Relaxed structures: NaCu7O4

One point defect at a time was put into NaCu7O4: O vacancy (3-fold site); O vacancy (4-fold site). The perfect cell has 24 atoms. Its lattice was held, and the atoms relaxed.

A neutral O vacancy (3-fold site) in NaCu7O4 (C2/m), 24-atom cell, relaxed in PBEsol:
23
Lattice="0 -5.9505 0 6.1773 0 0.2639 -2.7106 2.9752 8.5869" pbc="T T T"
Cu -0.033 0 0.221
Cu 6.034 -2.975 0.273
Cu 3.125 0 0.307
O 1.399 -2.975 1.069
O 4.584 0 1.481
Cu 1.599 -4.485 2.148
Cu 4.312 -4.141 2.071
Cu 4.312 -1.81 2.071
Cu 1.599 -1.465 2.148
O 1.67 0 3.261
Cu 3.106 -2.975 3.837
Na -0.026 -2.975 4.306
Na 3.596 0 4.379
Cu 0.441 0 4.591
O 2.055 -2.975 5.426
O -1.005 0 5.695
Cu 1.955 -1.556 6.592
Cu 1.955 1.556 6.592
Cu -1.045 -1.424 6.842
Cu -1.045 1.424 6.842
O 1.908 0 7.636
O -1.142 -2.975 7.842
Cu 0.33 0 8.684

A neutral O vacancy (4-fold site) in NaCu7O4 (C2/m), 24-atom cell, relaxed in PBEsol:
23
Lattice="0 -5.9505 0 6.1773 0 0.2639 -2.7106 2.9752 8.5869" pbc="T T T"
O 4.68 0 0.895
O 1.481 -2.975 1.139
Cu 4.51 -4.433 1.935
Cu 4.51 -1.518 1.935
Cu 1.561 -4.572 2.104
Cu 1.561 -1.379 2.104
O 4.448 -2.975 3.068
O 1.585 0 3.329
Cu 3.053 -2.975 4.235
Na -0.076 -2.975 4.332
Na 3.498 0 4.619
Cu 0.356 0 4.69
O 1.807 -2.975 5.554
O -0.991 0 5.919
Cu 1.839 -1.549 6.709
Cu 1.839 1.549 6.709
Cu -1 -1.595 7.014
Cu -1 1.595 7.014
O 1.968 0 7.728
Cu -2.351 -2.975 8.536
Cu 0.172 -2.975 8.647
Cu -2.682 0 8.55
Cu 0.355 0 8.71
